Relaxed structures: UCoAl

Films of UCoAl with (10-10) faces were cut to different thicknesses. Each has the bulk's composition, and bare surfaces. Indices refer to the conventional cell of the ordered crystal (P-62m). The in-plane lattice was held at the bulk's, and all atoms relaxed.

UCoAl (P-62m), spin-polarized, relaxed in PBEsol:
{"group": "P-62m", "cell": {"a": 6.441, "c": 3.984}, "sites": [["Al", "3f", 0, 0.7639, 0], ["Co", "1b", 0, 0, 0.5], ["Co", "2c", "1/3", "2/3", 0], ["U", "3g", 0, 0.4254, 0.5]]}

The (10-10) surface of UCoAl (P-62m), 5.6 Å film, spin-polarized, relaxed in PBEsol:
9
Lattice="3.9836 0 0 0 6.4409 0 0 0 17.7462" pbc="T T F"
U 1.992 1.59 6.663
Co 0 0.114 7.207
Al 0 4.053 7.398
Al 0 1.843 8.873
Co 1.992 3.222 8.873
U 1.992 5.964 8.873
Al 0 4.053 10.348
Co 0 0.114 10.539
U 1.992 1.59 11.083

The (10-10) surface of UCoAl (P-62m), 11.2 Å film, spin-polarized, relaxed in PBEsol:
18
Lattice="3.9836 0 0 0 6.4409 0 0 0 23.3242" pbc="T T F"
U 1.992 1.518 6.721
Co 0 0.053 7.267
Al 0 3.954 7.326
U 1.992 5.958 8.805
Co 1.992 3.222 8.919
Al 0 1.76 8.968
Al 0 4.069 10.117
Co 0 0.051 10.807
U 1.992 1.958 11.322
U 1.992 5.179 12.002
Co 0 3.271 12.518
Al 0 0.849 13.207
Co 1.992 0.001 14.405
Al 0 4.98 14.356
U 1.992 2.737 14.519
Al 0 0.734 15.998
Co 0 3.273 16.057
U 1.992 4.739 16.603

The (10-10) surface of UCoAl (P-62m), 16.7 Å film, spin-polarized, relaxed in PBEsol:
27
Lattice="3.9836 0 0 0 6.4409 0 0 0 28.9022" pbc="T T F"
U 1.992 1.495 6.716
Co 0 0.037 7.264
Al 0 3.941 7.327
U 1.992 5.944 8.822
Co 1.992 3.206 8.923
Al 0 1.745 8.958
Al 0 4.045 10.129
Co 0 0.013 10.784
U 1.992 1.933 11.287
U 1.992 5.111 12.05
Co 0 3.269 12.588
Al 0 0.797 13.138
Co 1.992 0.043 14.451
U 1.992 2.774 14.451
Al 0 4.96 14.451
Al 0 0.797 15.764
Co 0 3.269 16.314
U 1.992 5.111 16.852
U 1.992 1.933 17.616
Co 0 0.013 18.118
Al 0 4.045 18.773
Al 0 1.745 19.945
Co 1.992 3.206 19.98
U 1.992 5.944 20.08
Co 0 0.037 21.639
Al 0 3.941 21.575
U 1.992 1.495 22.186

The (10-10) surface of UCoAl (P-62m), 22.3 Å film, spin-polarized, relaxed in PBEsol:
36
Lattice="3.9836 0 0 0 6.4409 0 0 0 34.4802" pbc="T T F"
U 1.992 1.493 6.714
Co 0 0.034 7.264
Al 0 3.938 7.326
U 1.992 5.943 8.823
Co 1.992 3.2 8.925
Al 0 1.741 8.959
Al 0 4.042 10.123
Co 0 0.011 10.786
U 1.992 1.94 11.294
U 1.992 5.108 12.036
Co 0 3.262 12.577
Al 0 0.793 13.141
Co 1.992 0.025 14.446
Al 0 4.943 14.435
U 1.992 2.759 14.467
Al 0 0.77 15.774
Co 0 3.232 16.301
U 1.992 5.072 16.805
U 1.992 1.851 17.675
Co 0 0.012 18.179
Al 0 3.99 18.706
Al 0 1.722 20.045
Co 1.992 3.246 20.034
U 1.992 5.979 20.013
Al 0 4.014 21.339
Co 0 0.041 21.903
U 1.992 1.888 22.444
U 1.992 5.161 23.186
Co 0 3.232 23.694
Al 0 0.822 24.357
Al 0 4.962 25.522
Co 1.992 6.421 25.555
U 1.992 2.723 25.657
Al 0 0.718 27.154
Co 0 3.254 27.216
U 1.992 4.713 27.766
